Li2CaSiO4 (P3121)

This crystal was derived from Li2SrSiO4 (P3121) by replacing Sr by Ca.

VASP relaxed the cell in PBEsol, with PBE PAW potentials (Li_sv, O, Si, Ca_sv), a 520 eV cutoff, Gaussian smearing of 0.02 eV. That geometry also served for the hybrid PBE0@PBE (GPAW). A copy was also relaxed with the machine-learned potential MACE-MPA-0.

Computing times, on virtual CPUs of a shared server
Method | k-points | One run
PBEsol (VASP) | 5×5×2 | not given
revTPSS (VASP) | 5×5×2 | not given
PBE0@PBE (GPAW) | 3×3×1 | 2.5 min on 4 CPUs
MACE-MPA-0 | n/a | 1 s on 1 CPU
One run is the wall time to compute the 24-atom cell from scratch, at fixed geometry with those k-points, plus any analysis of its bands, orbitals and charges, which differs between methods.

data_Li2CaSiO4
_symmetry_space_group_name_H-M 'P3121'
_symmetry_Int_Tables_number 152
_cell_length_a 4.932
_cell_length_b 4.932
_cell_length_c 12.087
_cell_angle_alpha 90
_cell_angle_beta 90
_cell_angle_gamma 120
loop_
_atom_site_label
_atom_site_fract_x
_atom_site_fract_y
_atom_site_fract_z
Li1 0.4194 0.0911 0.0784
O1 0.4717 0.0488 0.4428
O2 0.2152 0.3125 0.3228
Si1 0.2543 0 0.3333
Ca1 0 0.4423 0.1667

Band gap (eV): PBEsol gives 4.82, PBE0@PBE gives 7.45
Formation energy (eV/atom): PBEsol gives −2.768, MACE-MPA-0 gives −2.817
Volume per atom (Å³): PBEsol gives 10.61, MACE-MPA-0 gives 11.15
Bulk modulus (GPa): MACE-MPA-0 gives 81
Harmonic-mean electron mass (m_e): PBEsol gives 0.617
Harmonic-mean hole mass (m_e): PBEsol gives 3.88

In PBEsol the gap is indirect; the valence edge is mainly O p.

At 0 K, MACE-MPA-0 finds no imaginary vibration at the zone centre.